Computed properties of Ag2Ti2HfS6 (P-31m)

The starting structure is a calculated one from the Alexandria database (agm004580309).

We optimised the atoms and lattice with plane-wave r2SCAN in VASP, keeping the symmetry. For comparison we relaxed it with PBEsol (VASP) and the machine-learned potential MACE-MPA-0.

Computing times, on virtual CPUs of a shared Intel Xeon server
Method | k-points | One run
r2SCAN (VASP) | 6×6×5 | not given
PBEsol (VASP) | 6×6×5 | not given
TM (VASP) | 6×6×5 | not given
SCAN (VASP) | 6×6×5 | not given
MACE-MPA-0 | n/a | under 1 s on 1 CPU
PBEsol+DMFT (w2dynamics) | 6×6×6 | 8.7 min on 8 CPUs
One run is the wall time to compute the 11-atom cell from scratch, at fixed geometry with those k-points, plus any analysis of its bands, orbitals and charges, which differs between methods. DMFT's k-points and times are for primitive cells, which can have fewer atoms, and one run covers its bands and all the iterations of its loop.

The formation energy's elemental references include the S8 molecule. The density of states is a broadened average over interpolated bands, and can be 20% or more from the value at the Fermi level itself.

The crystal is trigonal (P-31m). Its primitive cell in extended XYZ format, in Å:
11
Lattice="6.1098 0 0 -3.0549 5.2913 0 0 0 6.5328" pbc="T T T"
S 2.061 0 1.819
S 4.048 0 4.714
S -1.031 1.785 1.819
S -2.024 3.506 4.714
S 2.024 3.506 1.819
S 1.031 1.785 4.714
Ti 0 3.528 3.266
Ti 3.055 1.764 3.266
Ag 0 3.528 0
Ag 3.055 1.764 0
Hf 0 0 3.266

Method | Formation energy (eV/atom) | Bulk modulus (GPa) | Density of states within 0.4 eV of E_F (states/eV per atom)
r2SCAN | −1.249 | n/a | 0.57
PBEsol | −1.116 | n/a | 0.53
MACE-MPA-0 | −1.061 | 70 | n/a

At 0 K, PBEsol finds no imaginary vibration at the zone centre.